Relaxed structures: ZrRhNiIn

One point defect at a time was put into ZrRhNiIn: Zr vacancy; Rh vacancy. The perfect cell has 32 atoms. Its lattice was held, and the atoms relaxed.

ZrRhNiIn (F-43m), relaxed in r2SCAN:
{"group": "F-43m", "cell": {"a": 6.391}, "sites": [["In", "4b", 0, 0, 0.5], ["Ni", "4d", 0.25, 0.25, 0.75], ["Rh", "4c", 0.25, 0.25, 0.25], ["Zr", "4a", 0, 0, 0]]}

ZrRhNiIn (F-43m), relaxed in PBEsol:
{"group": "F-43m", "cell": {"a": 6.351}, "sites": [["In", "4b", 0, 0, 0.5], ["Ni", "4d", 0.25, 0.25, 0.75], ["Rh", "4c", 0.25, 0.25, 0.25], ["Zr", "4a", 0, 0, 0]]}

ZrRhNiIn (F-43m), relaxed in r2SCAN+rVV10+SOC:
{"group": "F-43m", "cell": {"a": 6.368}, "sites": [["In", "4b", 0, 0, 0.5], ["Ni", "4d", 0.25, 0.25, 0.75], ["Rh", "4c", 0.25, 0.25, 0.25], ["Zr", "4a", 0, 0, 0]]}

A neutral Zr vacancy in ZrRhNiIn (F-43m), 32-atom cell, relaxed in r2SCAN:
{"group": "F-43m", "cell": {"a": 12.782}, "sites": [["In", "4c", 0.25, 0.25, 0.25], ["In", "4d", 0.25, 0.25, 0.75], ["In", "24f", 0, 0, 0.2431], ["Ni", "16e", 0.1221, 0.1221, 0.6221], ["Ni", "16e", 0.128, 0.128, 0.128], ["Rh", "16e", 0.1239, 0.1239, 0.3761], ["Rh", "16e", 0.1271, 0.1271, 0.8729], ["Zr", "4b", 0, 0, 0.5], ["Zr", "24g", 0.0005, 0.25, 0.75]]}

A neutral Zr vacancy in ZrRhNiIn (F-43m), 32-atom cell, relaxed in PBEsol:
{"group": "F-43m", "cell": {"a": 12.702}, "sites": [["In", "4c", 0.25, 0.25, 0.25], ["In", "4d", 0.25, 0.25, 0.75], ["In", "24f", 0, 0, 0.2437], ["Ni", "16e", 0.1223, 0.1223, 0.6223], ["Ni", "16e", 0.1274, 0.1274, 0.1274], ["Rh", "16e", 0.124, 0.124, 0.376], ["Rh", "16e", 0.1265, 0.1265, 0.8735], ["Zr", "4b", 0, 0, 0.5], ["Zr", "24g", 0.0005, 0.25, 0.75]]}

A neutral Zr vacancy in ZrRhNiIn (F-43m), 32-atom cell, relaxed in r2SCAN+rVV10+SOC:
{"group": "F-43m", "cell": {"a": 12.736}, "sites": [["In", "4c", 0.25, 0.25, 0.25], ["In", "4d", 0.25, 0.25, 0.75], ["In", "24f", 0, 0, 0.2433], ["Ni", "16e", 0.1222, 0.1222, 0.6222], ["Ni", "16e", 0.1275, 0.1275, 0.1275], ["Rh", "16e", 0.124, 0.124, 0.376], ["Rh", "16e", 0.1266, 0.1266, 0.8734], ["Zr", "4b", 0, 0, 0.5], ["Zr", "24g", 0.0005, 0.25, 0.75]]}

A neutral Rh vacancy in ZrRhNiIn (F-43m), 32-atom cell, relaxed in r2SCAN:
{"group": "F-43m", "cell": {"a": 12.782}, "sites": [["In", "16e", 0.1216, 0.1216, 0.8784], ["In", "16e", 0.1253, 0.1253, 0.3747], ["Ni", "4c", 0.25, 0.25, 0.25], ["Ni", "4d", 0.25, 0.25, 0.75], ["Ni", "24f", 0, 0, 0.2516], ["Rh", "4b", 0, 0, 0.5], ["Rh", "24g", 0.0005, 0.25, 0.25], ["Zr", "16e", 0.1234, 0.1234, 0.1234], ["Zr", "16e", 0.1259, 0.1259, 0.6259]]}

A neutral Rh vacancy in ZrRhNiIn (F-43m), 32-atom cell, relaxed in PBEsol:
{"group": "F-43m", "cell": {"a": 12.702}, "sites": [["In", "16e", 0.121, 0.121, 0.879], ["In", "16e", 0.1254, 0.1254, 0.3746], ["Ni", "4c", 0.25, 0.25, 0.25], ["Ni", "4d", 0.25, 0.25, 0.75], ["Ni", "24f", 0, 0, 0.252], ["Rh", "4b", 0, 0, 0.5], ["Rh", "24g", 0.0001, 0.25, 0.25], ["Zr", "16e", 0.1235, 0.1235, 0.1235], ["Zr", "16e", 0.1259, 0.1259, 0.6259]]}

A neutral Rh vacancy in ZrRhNiIn (F-43m), 32-atom cell, relaxed in r2SCAN+rVV10+SOC:
{"group": "F-43m", "cell": {"a": 12.736}, "sites": [["In", "16e", 0.1215, 0.1215, 0.8785], ["In", "16e", 0.1254, 0.1254, 0.3746], ["Ni", "4c", 0.25, 0.25, 0.25], ["Ni", "4d", 0.25, 0.25, 0.75], ["Ni", "24f", 0, 0, 0.2518], ["Rh", "4b", 0, 0, 0.5], ["Rh", "24g", 0.0005, 0.25, 0.25], ["Zr", "16e", 0.1231, 0.1231, 0.1231], ["Zr", "16e", 0.1259, 0.1259, 0.6259]]}
